Relaxed structures: CaCdCo4O8

Hydrostatic pressure was applied to CaCdCo4O8. The atoms and the lattice relaxed at each pressure.

CaCdCo4O8 (F-43m), relaxed in PBE (ABINIT):
{"group": "F-43m", "cell": {"a": 8.456}, "sites": [["Ca", "4c", 0.25, 0.25, 0.25], ["Cd", "4a", 0, 0, 0], ["Co", "16e", 0.1241, 0.1241, 0.6241], ["O", "16e", 0.1027, 0.1027, 0.3973], ["O", "16e", 0.1464, 0.1464, 0.8536]]}

CaCdCo4O8 (F-43m), at 5 GPa, relaxed in PBE (ABINIT):
{"group": "F-43m", "cell": {"a": 8.381}, "sites": [["Ca", "4c", 0.25, 0.25, 0.25], ["Cd", "4a", 0, 0, 0], ["Co", "16e", 0.1242, 0.1242, 0.6242], ["O", "16e", 0.103, 0.103, 0.397], ["O", "16e", 0.1462, 0.1462, 0.8538]]}

CaCdCo4O8 (F-43m), at 10 GPa, relaxed in PBE (ABINIT):
{"group": "F-43m", "cell": {"a": 8.314}, "sites": [["Ca", "4c", 0.25, 0.25, 0.25], ["Cd", "4a", 0, 0, 0], ["Co", "16e", 0.1242, 0.1242, 0.6242], ["O", "16e", 0.1032, 0.1032, 0.3968], ["O", "16e", 0.146, 0.146, 0.854]]}

CaCdCo4O8 (F-43m), at 20 GPa, relaxed in PBE (ABINIT):
{"group": "F-43m", "cell": {"a": 8.199}, "sites": [["Ca", "4d", 0.25, 0.25, 0.75], ["Cd", "4a", 0, 0, 0], ["Co", "16e", 0.1243, 0.1243, 0.3757], ["O", "16e", 0.1037, 0.1037, 0.6037], ["O", "16e", 0.1456, 0.1456, 0.1456]]}
